Relaxed structures: SnSi3Ge4

Biaxial strain was applied to SnSi3Ge4 in the (001) plane. Positive strain is tensile. The atoms and the rest of the lattice relaxed, so that the only stress is the imposed one.

SnSi3Ge4 (Amm2), relaxed in r2SCAN (VASP):
{"group": "Amm2", "cell": {"a": 4.019, "b": 8.049, "c": 11.381}, "sites": [["Ge", "2a", 0, 0, 0.3757], ["Ge", "2a", 0, 0, 0.8619], ["Ge", "4e", 0.5, 0.2381, 0.6308], ["Si", "2b", 0.5, 0, 0.5011], ["Si", "4d", 0, 0.2493, 0.7498], ["Sn", "2b", 0.5, 0, 0.0001]]}

SnSi3Ge4 (Amm2), relaxed in PBEsol (VASP):
{"group": "Amm2", "cell": {"a": 4.009, "b": 8.045, "c": 11.363}, "sites": [["Ge", "2a", 0, 0, 0.376], ["Ge", "2a", 0, 0, 0.8611], ["Ge", "4e", 0.5, 0.2379, 0.6308], ["Si", "2b", 0.5, 0, 0.5013], ["Si", "4d", 0, 0.25, 0.7498], ["Sn", "2b", 0.5, 0, 0.0003]]}

SnSi3Ge4 (Amm2), -1.2% biaxial strain in the (001) plane, relaxed in r2SCAN (VASP):
{"group": "Amm2", "cell": {"a": 3.97, "b": 7.953, "c": 11.481}, "sites": [["Ge", "2a", 0, 0, 0.3761], ["Ge", "2a", 0, 0, 0.8614], ["Ge", "4e", 0.5, 0.2384, 0.6309], ["Si", "2b", 0.5, 0, 0.5014], ["Si", "4d", 0, 0.2499, 0.7498], ["Sn", "2b", 0.5, 0, 0.9997]]}

SnSi3Ge4 (Amm2), -1.2% biaxial strain in the (001) plane, relaxed in PBEsol (VASP):
{"group": "Amm2", "cell": {"a": 3.96, "b": 7.948, "c": 11.473}, "sites": [["Ge", "2a", 0, 0, 0.3764], ["Ge", "2a", 0, 0, 0.8607], ["Ge", "4e", 0.5, 0.2382, 0.6308], ["Si", "2b", 0.5, 0, 0.5016], ["Si", "4d", 0, 0.2493, 0.2498], ["Sn", "2b", 0.5, 0, 0.9999]]}

SnSi3Ge4 (Amm2), +1.2% biaxial strain in the (001) plane, relaxed in r2SCAN (VASP):
{"group": "Amm2", "cell": {"a": 4.067, "b": 8.146, "c": 11.28}, "sites": [["Ge", "2a", 0, 0, 0.3755], ["Ge", "2a", 0, 0, 0.8622], ["Ge", "4e", 0.5, 0.2379, 0.6308], ["Si", "2b", 0.5, 0, 0.5009], ["Si", "4d", 0, 0.2487, 0.7498], ["Sn", "2b", 0.5, 0, 0.0003]]}

SnSi3Ge4 (Amm2), +1.2% biaxial strain in the (001) plane, relaxed in PBEsol (VASP):
{"group": "Amm2", "cell": {"a": 4.057, "b": 8.141, "c": 11.248}, "sites": [["Ge", "2a", 0, 0, 0.3756], ["Ge", "2a", 0, 0, 0.8615], ["Ge", "4e", 0.5, 0.2377, 0.6309], ["Si", "2b", 0.5, 0, 0.501], ["Si", "4d", 0, 0.2494, 0.7499], ["Sn", "2b", 0.5, 0, 0.0005]]}

SnSi3Ge4 (Amm2), +2.4% biaxial strain in the (001) plane, relaxed in r2SCAN (VASP):
{"group": "Amm2", "cell": {"a": 4.115, "b": 8.243, "c": 11.177}, "sites": [["Ge", "2a", 0, 0, 0.3752], ["Ge", "2a", 0, 0, 0.8624], ["Ge", "4e", 0.5, 0.2378, 0.6308], ["Si", "2b", 0.5, 0, 0.5008], ["Si", "4d", 0, 0.2483, 0.7498], ["Sn", "2b", 0.5, 0, 0.0005]]}

SnSi3Ge4 (Amm2), +2.4% biaxial strain in the (001) plane, relaxed in PBEsol (VASP):
{"group": "Amm2", "cell": {"a": 4.105, "b": 8.238, "c": 11.129}, "sites": [["Ge", "2a", 0, 0, 0.3753], ["Ge", "2a", 0, 0, 0.8618], ["Ge", "4e", 0.5, 0.2376, 0.6309], ["Si", "2b", 0.5, 0, 0.5008], ["Si", "4d", 0, 0.2489, 0.7499], ["Sn", "2b", 0.5, 0, 0.0007]]}

SnSi3Ge4 (Amm2), +2.4% biaxial strain in the (001) plane, other dimensions held, relaxed in r2SCAN (VASP):
{"group": "Amm2", "cell": {"a": 4.115, "b": 8.243, "c": 11.382}, "sites": [["Ge", "2a", 0, 0, 0.3754], ["Ge", "2a", 0, 0, 0.8626], ["Ge", "4e", 0.5, 0.238, 0.6306], ["Si", "2b", 0.5, 0, 0.501], ["Si", "4d", 0, 0.2481, 0.7497], ["Sn", "2b", 0.5, 0, 0.0003]]}

SnSi3Ge4 (Amm2), +2.4% biaxial strain in the (001) plane, other dimensions held, relaxed in PBEsol (VASP):
{"group": "Amm2", "cell": {"a": 4.105, "b": 8.238, "c": 11.363}, "sites": [["Ge", "2a", 0, 0, 0.3754], ["Ge", "2a", 0, 0, 0.8619], ["Ge", "4e", 0.5, 0.2376, 0.6307], ["Si", "2b", 0.5, 0, 0.5009], ["Si", "4d", 0, 0.2487, 0.7499], ["Sn", "2b", 0.5, 0, 0.0006]]}
